Relaxed structures: Co3InSnS2

One point defect at a time was put into Co3InSnS2: S-on-In antisite; Co-on-In antisite; S-on-Sn antisite. The perfect cell has 28 atoms. Its lattice was held, and the atoms relaxed.

A neutral S-on-In antisite in Co3InSnS2 (R-3m), 28-atom cell, spin-polarized, relaxed in PBEsol (VASP):
{"group": "R-3m", "cell": {"a": 10.432, "c": 13.395}, "sites": [["Co", "18f", 0, 0.251, 0], ["Co", "18h", 0.0805, 0.161, 0.6399], ["In", "9d", 0, 0.5, 0.5], ["S", "3b", 0, 0, 0.5], ["S", "6c", 0, 0, 0.2381], ["S", "18h", 0.0161, 0.5081, 0.7852], ["Sn", "3a", 0, 0, 0], ["Sn", "9e", 0, 0.5, 0]]}

A neutral Co-on-In antisite in Co3InSnS2 (R-3m), 28-atom cell, spin-polarized, relaxed in PBEsol (VASP):
{"group": "R-3m", "cell": {"a": 10.432, "c": 13.395}, "sites": [["Co", "3b", 0, 0, 0.5], ["Co", "18f", 0, 0.252, 0], ["Co", "18h", 0.0815, 0.1631, 0.6656], ["In", "9d", 0, 0.5, 0.5], ["S", "6c", 0, 0, 0.2191], ["S", "18h", 0.005, 0.5025, 0.2201], ["Sn", "3a", 0, 0, 0], ["Sn", "9e", 0, 0.5, 0]]}

A neutral S-on-Sn antisite in Co3InSnS2 (R-3m), 28-atom cell, spin-polarized, relaxed in PBEsol (VASP):
28
Lattice="0 -6.0227 -4.4651 -5.2158 3.0114 -4.4651 5.2158 3.0114 -4.4651" pbc="T T T"
S -0.001 -0.011 -10.399
Co -2.811 -3.01 -8.926
Co 4.006 -0.924 -8.929
Co -1.32 -0.78 -8.899
Co 1.339 -0.749 -8.902
Co -0.009 1.505 -8.896
Sn 2.615 1.487 -8.891
Co 1.301 3.718 -8.926
S 2.641 -1.56 -7.394
S -2.634 -1.523 -7.376
S -0.016 3.057 -7.397
In 2.616 -4.502 -6.709
In -5.215 0.019 -6.682
In -0.007 -0.002 -6.695
In 2.591 4.498 -6.695
S -0.01 -3.038 -6.014
S -2.68 1.512 -5.996
S 2.647 1.519 -5.993
S 0.151 -5.752 -4.463
Co 1.292 -3.775 -4.463
Co -0.024 -1.529 -4.491
Sn 2.608 -1.497 -4.463
Co 1.299 0.75 -4.494
Co -1.327 0.79 -4.488
Co 3.906 0.751 -4.463
Sn -0.028 3.013 -4.499
Co 2.561 2.991 -4.464
S -0.017 -0.002 -2.991
